Relaxed structures from a DFT study of Zr on Al's site in AlN (P63mc); neutral

They can include metastable forms, forms that only their symmetry keeps from distorting, and reference structures, such as a clean host or a free molecule. Many lattices were held, and may come from another functional.

A supercell with the defect (35 Al, 36 N and 1 Zr atoms, net moment 1 μB), relaxed in r2SCAN:
72
Lattice="9.3154 0 0 4.6577 8.0673 0 0 0 9.952" pbc="T T T"
Al 3.129 1.788 0.034
Al 6.174 1.781 0.027
Al 4.647 4.478 0.003
Al 7.729 4.527 0.018
Al 10.874 4.509 0.034
Al 6.23 7.123 0.018
Al 12.39 7.149 0.027
N 3.112 1.789 1.93
N 6.208 1.793 1.921
N 4.655 4.483 1.898
N 7.766 4.481 1.914
N 10.865 4.493 1.929
N 6.209 7.178 1.914
N 9.315 7.173 1.9
N 12.417 7.173 1.921
N 9.309 1.792 2.027
Al 1.553 0.907 2.532
Al 4.661 0.89 2.504
Al 7.76 0.897 2.522
Al 3.104 3.587 2.497
Al 6.206 3.586 2.494
Al 9.322 3.584 2.532
Al 4.654 6.275 2.494
Al 7.768 6.28 2.494
Al 10.862 6.285 2.504
N 1.555 0.894 4.436
N 4.66 0.891 4.394
N 7.756 0.895 4.433
N 3.108 3.59 4.388
N 6.202 3.588 4.387
N 9.312 3.592 4.436
N 4.653 6.27 4.387
N 7.767 6.28 4.383
N 10.862 6.283 4.394
Al 3.118 1.8 4.972
Al 6.2 1.798 4.983
Al 9.311 1.793 5.006
Al 4.655 4.483 4.986
Al 7.746 4.493 4.97
Al 10.878 4.493 4.972
Al 6.209 7.155 4.97
Al 9.314 7.173 4.992
Al 12.418 7.164 4.983
N 3.126 1.805 6.855
N 6.195 1.804 6.871
N 4.653 4.482 6.886
N 7.734 4.497 6.852
N 10.886 4.497 6.855
N 6.207 7.142 6.852
N 9.313 7.172 6.892
N 12.42 7.156 6.87
N 9.317 1.796 6.974
Al 1.613 0.858 7.397
Al 9.31 3.66 7.398
Al 4.656 0.902 7.48
Al 7.71 0.869 7.452
Al 3.1 3.585 7.466
Al 6.205 3.587 7.471
Al 4.654 6.273 7.471
Al 7.757 6.274 7.473
Al 10.87 6.274 7.48
N 1.743 0.759 9.267
N 7.595 0.802 9.329
N 9.289 3.823 9.268
N 4.65 0.902 9.373
N 3.089 3.579 9.368
N 6.207 3.582 9.376
N 4.651 6.277 9.376
N 7.761 6.276 9.367
N 10.867 6.269 9.373
Zr 9.403 1.846 9.761
Al 9.316 7.174 9.951

A supercell with the defect (95 Al, 96 N and 1 Zr atoms, net moment 1 μB), relaxed in r2SCAN:
192
Lattice="12.4205 0 0 6.2102 10.7565 0 0 0 14.928" pbc="T T T"
Al 3.164 1.776 0.021
Al 6.211 1.794 0.016
Al 9.266 1.779 0.017
Al 4.651 4.478 0.01
Al 7.754 4.48 0.009
Al 13.988 4.541 0.021
Al 10.823 4.552 0.022
Al 6.204 7.164 0.009
Al 9.309 7.167 0.017
Al 12.418 7.178 0.006
Al 15.527 7.171 0.016
Al 7.801 9.786 0.022
Al 17.042 9.824 0.017
Al 10.873 9.855 0.006
Al 13.972 9.86 0.004
N 3.119 1.789 1.915
N 6.213 1.793 1.914
N 9.314 1.794 1.912
N 4.655 4.48 1.908
N 7.762 4.48 1.909
N 10.866 4.489 1.917
N 13.977 4.495 1.915
N 6.209 7.171 1.909
N 9.313 7.169 1.916
N 12.42 7.171 1.908
N 15.527 7.173 1.914
N 7.768 9.854 1.917
N 10.868 9.859 1.908
N 13.975 9.861 1.907
N 17.079 9.858 1.912
N 12.436 1.802 2.005
Al 1.565 0.899 2.52
Al 4.666 0.893 2.507
Al 7.765 0.895 2.503
Al 10.875 0.901 2.5
Al 3.102 3.584 2.503
Al 6.209 3.586 2.499
Al 9.317 3.585 2.503
Al 12.429 3.595 2.52
Al 4.657 6.274 2.499
Al 7.761 6.273 2.5
Al 10.869 6.28 2.507
Al 13.974 6.284 2.507
Al 6.211 8.965 2.503
Al 9.32 8.962 2.507
Al 12.423 8.965 2.495
Al 15.526 8.966 2.503
N 1.564 0.89 4.417
N 4.661 0.896 4.403
N 7.764 0.897 4.4
N 10.862 0.893 4.407
N 3.104 3.585 4.402
N 6.21 3.587 4.396
N 9.317 3.586 4.402
N 12.421 3.599 4.417
N 4.658 6.274 4.396
N 7.762 6.274 4.396
N 10.869 6.278 4.403
N 13.974 6.278 4.403
N 6.212 8.965 4.402
N 9.318 8.963 4.403
N 12.422 8.965 4.393
N 15.527 8.965 4.4
Al 3.108 1.791 4.995
Al 6.212 1.794 4.986
Al 9.317 1.791 4.991
Al 12.421 1.793 4.975
Al 4.658 4.482 4.985
Al 7.762 4.482 4.985
Al 10.867 4.485 4.995
Al 13.974 4.485 4.995
Al 6.21 7.17 4.985
Al 9.314 7.17 4.987
Al 12.421 7.174 4.987
Al 15.528 7.172 4.986
Al 7.765 9.858 4.995
Al 10.871 9.859 4.987
Al 13.973 9.86 4.985
Al 17.078 9.862 4.991
N 3.105 1.791 6.894
N 6.211 1.794 6.882
N 9.316 1.792 6.89
N 12.421 1.793 6.884
N 4.658 4.482 6.881
N 7.76 4.482 6.881
N 10.868 4.482 6.893
N 13.972 4.482 6.894
N 6.209 7.168 6.881
N 9.313 7.169 6.883
N 12.42 7.173 6.883
N 15.527 7.17 6.882
N 7.763 9.86 6.893
N 10.87 9.858 6.883
N 13.971 9.859 6.881
N 17.078 9.861 6.89
Al 1.548 0.898 7.479
Al 4.661 0.894 7.47
Al 7.762 0.895 7.469
Al 10.872 0.899 7.478
Al 3.108 3.587 7.47
Al 6.21 3.586 7.472
Al 9.311 3.587 7.469
Al 12.42 3.581 7.479
Al 4.658 6.274 7.472
Al 7.761 6.274 7.471
Al 10.868 6.278 7.47
Al 13.973 6.279 7.47
Al 6.21 8.959 7.469
Al 9.319 8.962 7.47
Al 12.421 8.964 7.474
Al 15.524 8.963 7.469
N 1.547 0.899 9.39
N 4.662 0.893 9.364
N 7.76 0.894 9.363
N 10.873 0.9 9.387
N 3.11 3.588 9.362
N 6.209 3.586 9.369
N 9.309 3.589 9.361
N 12.42 3.58 9.39
N 4.658 6.273 9.369
N 7.762 6.274 9.369
N 10.869 6.281 9.363
N 13.972 6.28 9.364
N 6.21 8.956 9.361
N 9.321 8.962 9.363
N 12.422 8.964 9.371
N 15.522 8.963 9.363
Al 3.116 1.797 9.944
Al 9.305 1.798 9.946
Al 10.856 4.489 9.943
Al 13.982 4.489 9.944
Al 7.763 9.846 9.943
Al 17.078 9.849 9.946
Al 6.211 1.793 9.955
Al 12.419 1.792 9.996
Al 4.658 4.482 9.962
Al 7.759 4.483 9.96
Al 6.209 7.168 9.96
Al 9.314 7.17 9.955
Al 12.42 7.172 9.959
Al 15.526 7.171 9.955
Al 10.869 9.859 9.959
Al 13.973 9.86 9.959
N 3.129 1.799 11.833
N 6.21 1.795 11.85
N 9.293 1.803 11.833
N 10.846 4.498 11.831
N 13.991 4.499 11.833
N 9.31 7.167 11.849
N 15.527 7.169 11.85
N 7.766 9.833 11.831
N 17.076 9.836 11.833
N 4.654 4.48 11.861
N 7.757 4.482 11.859
N 6.208 7.166 11.859
N 12.419 7.171 11.858
N 10.867 9.859 11.858
N 13.974 9.86 11.858
N 12.417 1.791 11.957
Al 1.619 0.86 12.4
Al 4.669 0.895 12.446
Al 7.754 0.898 12.446
Al 10.805 0.86 12.415
Al 3.099 3.582 12.444
Al 6.207 3.584 12.447
Al 9.312 3.587 12.442
Al 12.422 3.661 12.4
Al 4.655 6.272 12.447
Al 7.761 6.274 12.447
Al 10.86 6.284 12.446
Al 13.978 6.285 12.446
Al 6.21 8.96 12.442
Al 9.319 8.952 12.446
Al 12.422 8.964 12.449
Al 15.523 8.955 12.446
N 1.762 0.743 14.277
N 10.677 0.786 14.28
N 4.693 0.891 14.343
N 7.73 0.895 14.342
N 3.086 3.575 14.35
N 6.203 3.585 14.348
N 9.314 3.583 14.348
N 12.392 3.844 14.277
N 4.654 6.269 14.348
N 7.758 6.272 14.349
N 10.848 6.313 14.343
N 13.986 6.308 14.343
N 9.339 8.927 14.343
N 15.508 8.936 14.342
N 6.207 8.963 14.348
N 12.423 8.965 14.346
Zr 12.485 1.83 14.715

A supercell with the defect (35 Al, 36 N and 1 Zr atoms, net moment 1 μB), relaxed in HSE06 with r2SCAN's correction to the forces for the k-mesh:
72
Lattice="9.3133 0 0 4.6567 8.0656 0 0 0 9.9491" pbc="T T T"
Al 3.141 1.779 0.028
Al 6.178 1.778 0.023
Al 4.644 4.474 0.004
Al 7.727 4.526 0.023
Al 10.871 4.519 0.027
Al 6.231 7.117 0.023
Al 12.39 7.151 0.023
N 3.11 1.785 1.922
N 6.21 1.789 1.918
N 4.652 4.478 1.898
N 7.762 4.478 1.918
N 10.863 4.488 1.922
N 6.208 7.17 1.918
N 9.312 7.168 1.898
N 12.416 7.171 1.918
N 9.32 1.795 2.017
Al 1.557 0.903 2.532
Al 4.664 0.889 2.5
Al 7.77 0.901 2.514
Al 3.104 3.584 2.494
Al 6.206 3.584 2.494
Al 9.322 3.585 2.531
Al 4.655 6.271 2.494
Al 7.768 6.277 2.497
Al 10.863 6.283 2.5
N 1.559 0.894 4.435
N 4.663 0.892 4.39
N 7.762 0.898 4.427
N 3.11 3.589 4.386
N 6.204 3.589 4.386
N 9.314 3.593 4.435
N 4.658 6.268 4.386
N 7.77 6.279 4.386
N 10.865 6.281 4.39
Al 3.119 1.798 4.973
Al 6.202 1.797 4.976
Al 9.313 1.792 5.007
Al 4.655 4.48 4.986
Al 7.747 4.49 4.972
Al 10.877 4.491 4.973
Al 6.209 7.153 4.972
Al 9.314 7.17 4.988
Al 12.418 7.161 4.976
N 3.123 1.799 6.856
N 6.19 1.801 6.862
N 4.649 4.476 6.887
N 7.734 4.491 6.854
N 10.881 4.492 6.857
N 6.204 7.139 6.854
N 12.417 7.148 6.862
N 9.31 7.167 6.888
N 9.312 1.791 6.975
Al 1.613 0.859 7.408
Al 7.707 0.865 7.439
Al 9.311 3.656 7.409
Al 4.659 0.899 7.474
Al 3.097 3.58 7.468
Al 6.205 3.584 7.468
Al 4.654 6.27 7.468
Al 7.757 6.271 7.472
Al 10.869 6.273 7.474
N 1.746 0.757 9.283
N 7.593 0.8 9.308
N 9.288 3.821 9.283
N 4.658 0.899 9.367
N 3.085 3.574 9.372
N 6.207 3.582 9.374
N 4.652 6.275 9.374
N 7.763 6.275 9.366
N 10.868 6.274 9.366
Zr 9.389 1.834 9.749
Al 9.315 7.17 9.946

A supercell with the defect (35 Al, 36 N and 1 Zr atoms, net moment 1 μB), relaxed in PBEsol with r2SCAN's correction to the forces for the k-mesh:
72
Lattice="9.3391 0 0 4.6695 8.0879 0 0 0 9.9644" pbc="T T T"
Al 3.157 1.796 0.023
Al 6.185 1.801 0.03
Al 4.684 4.498 0.004
Al 7.787 4.519 0.028
Al 10.924 4.533 0.02
Al 12.435 7.142 0.026
Al 6.253 7.179 0.026
N 3.103 1.793 1.922
N 6.217 1.79 1.928
N 4.668 4.491 1.903
N 7.78 4.498 1.926
N 10.887 4.485 1.92
N 6.226 7.187 1.923
N 9.336 7.186 1.902
N 12.443 7.185 1.925
N 9.321 1.788 2.012
Al 1.545 0.894 2.52
Al 4.661 0.89 2.502
Al 7.774 0.896 2.543
Al 3.115 3.595 2.497
Al 6.226 3.596 2.499
Al 9.326 3.588 2.523
Al 4.671 6.29 2.498
Al 7.787 6.296 2.503
Al 10.885 6.288 2.501
N 1.564 0.901 4.435
N 4.67 0.894 4.396
N 7.781 0.898 4.447
N 3.124 3.6 4.393
N 6.226 3.601 4.395
N 9.345 3.602 4.436
N 4.675 6.288 4.394
N 7.791 6.298 4.398
N 10.891 6.296 4.394
Al 3.125 1.804 4.981
Al 6.211 1.806 4.979
Al 9.343 1.799 5.012
Al 4.672 4.495 4.993
Al 7.775 4.502 4.98
Al 10.91 4.501 4.979
Al 6.229 7.18 4.982
Al 9.339 7.19 4.997
Al 12.452 7.171 4.979
N 3.132 1.809 6.871
N 6.203 1.807 6.867
N 4.673 4.493 6.897
N 7.765 4.503 6.871
N 10.92 4.502 6.867
N 6.226 7.168 6.874
N 9.338 7.187 6.901
N 12.451 7.161 6.867
N 9.34 1.797 6.978
Al 1.611 0.87 7.436
Al 7.728 0.867 7.409
Al 9.343 3.658 7.425
Al 4.67 0.903 7.485
Al 3.12 3.597 7.479
Al 6.233 3.594 7.479
Al 4.673 6.293 7.479
Al 7.781 6.289 7.487
Al 10.9 6.288 7.484
N 1.739 0.824 9.313
N 7.59 0.78 9.294
N 9.371 3.802 9.301
N 4.678 0.903 9.383
N 3.124 3.599 9.389
N 6.247 3.594 9.387
N 4.681 6.304 9.388
N 7.786 6.291 9.384
N 10.901 6.295 9.382
Zr 9.271 1.782 9.779
Al 9.338 7.189 9.962
